Crystal record: AgIn5 (Cmmm)

The starting structure is a calculated one from the Alexandria database (agm003204510).

Method
The geometry is from r2SCAN (our DFT code, 500 eV cutoff) under symmetry constraints. Values from PBEsol (our DFT code), the machine-learned potential MACE-MPA-0 and r2SCAN+D3(BJ) (our DFT code) follow a separate relaxation.

Computing times, on virtual CPUs of a shared AMD EPYC server
Method | k-points | One run
r2SCAN (our DFT code) | 8×8×8 | 1.7 min on 1 CPU
r2SCAN (VASP) | 8×8×8 | not given
PBEsol (our DFT code) | 8×8×8 | 50 s on 1 CPU
r2SCAN-L (VASP) | 8×8×8 | not given
r2SCAN+D3(BJ) (our DFT code) | 8×8×8 | 65 s on 2 CPUs
HSE06 (our DFT code) | 8×8×8 | 57 s on 8 CPUs
MACE-MPA-0 | n/a | under 1 s on 1 CPU
One run is the wall time to compute the 6-atom cell from scratch, at fixed geometry with those k-points, plus any analysis of its bands, orbitals and charges, which differs between methods.

The density of states is a broadened average over interpolated bands, and can be 20% or more from the value at the Fermi level itself.

Structure
The crystal is orthorhombic (Cmmm). Its primitive cell in fractional coordinates:
a, b, c = 7.335, 7.335, 4.57 Å; α, β, γ = 90°, 90°, 143.69°
Ag 0 0 0
In 0.5 0.5 0.5
In 0.6599 0.3401 0
In 0.3401 0.6599 0
In 0.8402 0.1598 0.5
In 0.1598 0.8402 0.5

Properties
Property | r2SCAN | PBEsol | MACE-MPA-0 | r2SCAN+D3(BJ)
Formation energy (eV/atom) | 0.030 | 0.028 | 0.027 | 0.032
Volume per atom (Å³) | 24.27 | 23.56 | 25.33 | 23.70
Bulk modulus (GPa) | n/a | n/a | 38 | n/a
Density of states at E_F (states/eV per atom) | 0.40 | 0.42 | n/a | 0.39
Highest phonon at Γ (cm⁻¹) | n/a | 122 | 109 | n/a

It has no band gap in r2SCAN, and the states at the Fermi level are mainly In p and In s. It has none in HSE06 either.

Stability
At 0 K, PBEsol finds almost no stiffness against one strain. In r2SCAN it is unstable against its elements.